Relaxed structures: CdZn3S3Se

One point defect at a time was put into CdZn3S3Se: Zn vacancy (next to 3 S and 1 Se); Zn vacancy (next to 2 S and 2 Se); Se vacancy. The perfect cell has 32 atoms. Its lattice was held, and the atoms relaxed.

CdZn3S3Se (Pma2), relaxed in r2SCAN+rVV10:
{"group": "Pma2", "cell": {"a": 7.868, "b": 7.848, "c": 5.55}, "sites": [["Cd", "2c", 0.25, 0.2424, 0.9928], ["S", "2c", 0.25, 0.988, 0.2636], ["S", "4d", 0.0129, 0.7551, 0.7379], ["Se", "2c", 0.25, 0.5118, 0.2615], ["Zn", "2a", 0, 0, 0.4945], ["Zn", "2b", 0, 0.5, 0.5183], ["Zn", "2c", 0.25, 0.7595, 0.9934]]}

A neutral Zn vacancy (next to 3 S and 1 Se) in CdZn3S3Se (Pma2), 32-atom cell, spin-polarized, relaxed in r2SCAN:
31
Lattice="0 7.8812 -5.572 0 -7.8812 -5.572 -7.9037 0 -5.572" pbc="T T T"
S -5.928 -0.21 -15.147
Zn -7.881 -0.006 -13.912
Zn -3.975 -0.006 -13.912
Zn -7.872 -3.929 -13.79
S -7.843 -1.935 -12.535
S -4.013 -1.935 -12.535
Zn -5.928 -1.898 -11.162
Cd -5.928 2.067 -11.161
Se -5.928 -3.933 -9.741
S -5.928 -0.029 -9.722
S -1.936 0.095 -9.686
Se -2.014 3.85 -9.694
Se -5.928 4.221 -9.657
Zn -3.934 -0.057 -8.419
Zn -3.944 -3.895 -8.281
Zn -0.008 3.986 -8.281
Zn -3.983 3.952 -8.218
S -7.756 -1.941 -7.106
S -4.1 -1.941 -7.106
S -3.849 -5.914 -7.028
S -3.866 1.906 -7.047
S -0.103 1.967 -7.028
Zn -1.962 -5.984 -5.618
Cd -2.112 -1.909 -5.642
Cd -5.928 1.707 -5.598
Zn -1.99 1.897 -5.618
Cd -1.84 5.973 -5.642
S -2.016 0.095 -4.114
Se -1.938 3.85 -4.122
Zn -0.018 -0.057 -2.847
S -0.086 1.906 -1.475

A neutral Zn vacancy (next to 3 S and 1 Se) in CdZn3S3Se (Pma2), 32-atom cell, spin-polarized, relaxed in PBEsol:
31
Lattice="0 7.8318 -5.5307 0 -7.8318 -5.5307 -7.8506 0 -5.5307" pbc="T T T"
S -5.888 -0.2 -15.061
Zn -7.815 0.001 -13.821
Zn -3.961 0.001 -13.821
Zn -7.789 -3.913 -13.712
S -7.786 -1.927 -12.458
S -3.99 -1.927 -12.458
Zn -5.888 -1.887 -11.086
Cd -5.888 2.047 -11.049
Se -5.888 -3.9 -9.657
S -5.888 -0.042 -9.643
S -1.926 0.087 -9.612
Se -1.998 3.827 -9.62
Se -5.888 4.231 -9.643
Zn -3.908 -0.062 -8.346
Zn -3.916 -3.872 -8.199
Zn -3.987 3.918 -8.181
Zn -0.01 3.96 -8.199
S -3.83 -5.881 -6.967
S -7.683 -1.929 -7.02
S -4.093 -1.929 -7.02
S -3.846 1.895 -6.996
S -0.095 1.95 -6.967
Zn -1.946 -5.949 -5.576
Cd -2.083 -1.898 -5.607
Cd -5.888 1.717 -5.551
Zn -1.98 1.882 -5.576
Cd -1.842 5.933 -5.607
S -2 0.087 -4.081
Se -1.927 3.827 -4.089
Zn -0.017 -0.062 -2.816
S -0.08 1.895 -1.466

A neutral Zn vacancy (next to 3 S and 1 Se) in CdZn3S3Se (Pma2), 32-atom cell, spin-polarized, relaxed in r2SCAN+rVV10:
31
Lattice="0 7.8485 -5.5495 0 -7.8485 -5.5495 -7.8683 0 -5.5495" pbc="T T T"
Zn -7.843 -0.01 -13.855
Zn -3.959 -0.01 -13.855
Zn -7.829 -3.906 -13.738
S -7.812 -1.927 -12.478
S -3.99 -1.927 -12.478
Zn -5.901 -1.893 -11.113
Cd -5.901 2.069 -11.113
Se -5.901 -3.931 -9.708
S -5.901 -0.024 -9.686
Se -2.003 3.836 -9.653
S -1.927 0.093 -9.645
Se -5.901 4.239 -9.641
S -5.901 7.602 -9.546
Zn -3.918 -0.059 -8.384
Zn -3.931 -3.873 -8.243
Zn -3.974 3.942 -8.189
Zn -0.003 3.975 -8.243
S -7.687 -1.93 -7.062
S -4.115 -1.93 -7.062
S -3.833 -5.89 -7.001
S -3.851 1.901 -7.024
S -0.101 1.958 -7.001
Zn -1.951 -5.958 -5.595
Cd -2.116 -1.901 -5.623
Cd -5.901 1.677 -5.577
Zn -1.983 1.891 -5.595
Cd -1.818 5.948 -5.623
S -2.007 0.093 -4.095
Se -1.931 3.836 -4.103
Zn -0.016 -0.059 -2.834
S -0.083 1.901 -1.474

A neutral Zn vacancy (next to 2 S and 2 Se) in CdZn3S3Se (Pma2), 32-atom cell, spin-polarized, relaxed in r2SCAN:
{"group": "C2", "cell": {"a": 15.762, "b": 11.144, "c": 11.162, "beta": 134.92}, "sites": [["Cd", "4c", 0.0016, 0.9966, 0.2553], ["Cd", "4c", 0.0079, 0.5123, 0.2632], ["S", "4c", 0.125, 0.1288, 0.0064], ["S", "4c", 0.1273, 0.3718, 0.2487], ["S", "4c", 0.1292, 0.631, 0.0105], ["S", "4c", 0.1299, 0.8661, 0.2509], ["S", "4c", 0.1325, 0.1303, 0.5135], ["S", "4c", 0.1413, 0.6358, 0.5238], ["Se", "4c", 0.1282, 0.8616, 0.736], ["Se", "4c", 0.1332, 0.3719, 0.7529], ["Zn", "2a", 0, 0.2542, 0], ["Zn", "2a", 0, 0.7514, 0], ["Zn", "2b", 0, 0.2425, 0.5], ["Zn", "4c", 0.2421, 0.0059, 0.2509], ["Zn", "4c", 0.2451, 0.5016, 0.2478], ["Zn", "4c", 0.2473, 0.2501, 0.4955], ["Zn", "4c", 0.2488, 0.7419, 0.994]]}

A neutral Zn vacancy (next to 2 S and 2 Se) in CdZn3S3Se (Pma2), 32-atom cell, spin-polarized, relaxed in PBEsol:
{"group": "C2", "cell": {"a": 15.664, "b": 11.061, "c": 11.089, "beta": 134.93}, "sites": [["Cd", "4c", 0.0002, 0.9961, 0.7459], ["Cd", "4c", 0.0082, 0.512, 0.263], ["S", "4c", 0.1253, 0.129, 0.0066], ["S", "4c", 0.1278, 0.3719, 0.2491], ["S", "4c", 0.1294, 0.6308, 0.0106], ["S", "4c", 0.1297, 0.8667, 0.251], ["S", "4c", 0.1322, 0.1301, 0.5127], ["S", "4c", 0.139, 0.6374, 0.5225], ["Se", "4c", 0.1243, 0.8586, 0.7283], ["Se", "4c", 0.1336, 0.3723, 0.7537], ["Zn", "2a", 0, 0.2542, 0], ["Zn", "2a", 0, 0.7514, 0], ["Zn", "2b", 0, 0.2426, 0.5], ["Zn", "4c", 0.2425, 0.0066, 0.2519], ["Zn", "4c", 0.2465, 0.5011, 0.2484], ["Zn", "4c", 0.2473, 0.7428, 0.9915], ["Zn", "4c", 0.2478, 0.25, 0.4959]]}

A neutral Zn vacancy (next to 2 S and 2 Se) in CdZn3S3Se (Pma2), 32-atom cell, spin-polarized, relaxed in r2SCAN+rVV10:
{"group": "C2", "cell": {"a": 15.697, "b": 11.099, "c": 11.113, "beta": 134.93}, "sites": [["Cd", "4c", 0.0009, 0.9962, 0.2552], ["Cd", "4c", 0.008, 0.5127, 0.2638], ["S", "4c", 0.125, 0.1288, 0.0063], ["S", "4c", 0.1273, 0.3721, 0.2488], ["S", "4c", 0.1295, 0.6307, 0.0109], ["S", "4c", 0.1299, 0.8662, 0.251], ["S", "4c", 0.1327, 0.1305, 0.5133], ["S", "4c", 0.1398, 0.6372, 0.524], ["Se", "4c", 0.126, 0.8598, 0.7315], ["Se", "4c", 0.1337, 0.3718, 0.7539], ["Zn", "2a", 0, 0.2544, 0], ["Zn", "2a", 0, 0.7513, 0], ["Zn", "2b", 0, 0.2428, 0.5], ["Zn", "4c", 0.2424, 0.0061, 0.2513], ["Zn", "4c", 0.2458, 0.5012, 0.2484], ["Zn", "4c", 0.2478, 0.2501, 0.4955], ["Zn", "4c", 0.248, 0.7419, 0.9925]]}

A neutral Se vacancy in CdZn3S3Se (Pma2), 32-atom cell, relaxed in r2SCAN:
31
Lattice="0 7.8812 -5.572 0 -7.8812 -5.572 -7.9037 0 -5.572" pbc="T T T"
S -5.928 -0.002 -15.308
Zn -7.896 -0.014 -14.016
S -7.85 -1.969 -12.636
S -7.847 -5.953 -12.462
Zn -5.928 -1.6 -11.458
Cd -5.928 1.92 -11.156
Cd -5.928 -5.311 -10.481
Se -2.06 -4.075 -9.668
S -5.928 -0.157 -9.684
S -2.002 0.075 -9.69
Se -1.892 3.806 -9.668
Se -5.928 4.055 -9.682
Zn -7.628 -4.068 -8.417
Zn -4.228 -4.068 -8.417
Zn -7.894 0.014 -8.322
Zn -3.962 0.014 -8.322
Zn -0.021 -4.052 -8.244
Zn -3.931 3.829 -8.244
S -7.753 -2.034 -7.121
S -4.103 -2.034 -7.121
S -4.006 5.912 -7.064
S -3.866 -5.987 -7.047
S -0.086 1.894 -7.047
S -4.009 1.929 -6.89
Zn -1.935 -5.989 -5.656
Zn -2.017 1.892 -5.656
Cd -2.048 -1.963 -5.617
Zn -5.928 -1.839 -5.637
Cd -1.904 5.918 -5.617
S -1.95 0.075 -4.118
Zn -3.96 -0.014 -2.872

A neutral Se vacancy in CdZn3S3Se (Pma2), 32-atom cell, relaxed in PBEsol:
31
Lattice="0 7.8318 -5.5307 0 -7.8318 -5.5307 -7.8506 0 -5.5307" pbc="T T T"
S -5.888 0.003 -15.198
Zn -7.842 -0.013 -13.909
S -7.803 -1.957 -12.542
S -7.787 -5.913 -12.361
Zn -5.888 -1.599 -11.365
Cd -5.888 1.901 -11.074
Cd -5.888 -5.295 -10.428
Se -2.06 -4.049 -9.59
S -5.888 -0.152 -9.604
S -1.989 0.075 -9.62
Se -1.865 3.782 -9.59
Se -5.888 4.029 -9.611
Zn -7.536 -4.041 -8.367
Zn -4.24 -4.041 -8.367
Zn -7.843 0.013 -8.258
Zn -3.933 0.013 -8.258
Zn -0.027 -4.024 -8.182
Zn -3.898 3.808 -8.182
S -7.702 -2.024 -7.068
S -4.074 -2.024 -7.068
S -3.845 -5.943 -6.998
S -0.08 1.888 -6.998
S -3.973 5.875 -7.012
S -3.988 1.919 -6.83
Zn -1.928 -5.947 -5.615
Cd -2.035 -1.954 -5.572
Zn -5.888 -1.827 -5.597
Zn -1.998 1.885 -5.615
Cd -1.891 5.878 -5.572
S -1.936 0.075 -4.089
Zn -3.934 -0.013 -2.847

A neutral Se vacancy in CdZn3S3Se (Pma2), 32-atom cell, relaxed in r2SCAN+rVV10:
31
Lattice="0 7.8485 -5.5495 0 -7.8485 -5.5495 -7.8683 0 -5.5495" pbc="T T T"
S -5.901 0.006 -15.249
Zn -7.861 -0.012 -13.957
S -7.817 -1.963 -12.584
S -7.805 -5.928 -12.406
Zn -5.901 -1.611 -11.401
Cd -5.901 1.906 -11.106
Cd -5.901 -5.291 -10.465
Se -2.066 -4.059 -9.621
S -5.901 -0.163 -9.639
S -1.996 0.077 -9.65
Se -1.868 3.79 -9.621
Se -5.901 4.041 -9.642
Zn -7.548 -4.048 -8.4
Zn -4.254 -4.048 -8.4
Zn -7.858 0.011 -8.285
Zn -3.945 0.011 -8.285
Zn -0.028 -4.034 -8.212
Zn -3.906 3.814 -8.212
S -7.716 -2.031 -7.094
S -4.087 -2.031 -7.094
S -3.851 -5.955 -7.022
S -0.083 1.894 -7.022
S -3.985 5.886 -7.035
S -3.998 1.921 -6.856
Zn -1.931 -5.958 -5.633
Cd -2.044 -1.959 -5.591
Zn -5.901 -1.828 -5.613
Zn -2.003 1.89 -5.633
Cd -1.89 5.89 -5.591
S -1.938 0.077 -4.1
Zn -3.941 -0.012 -2.858
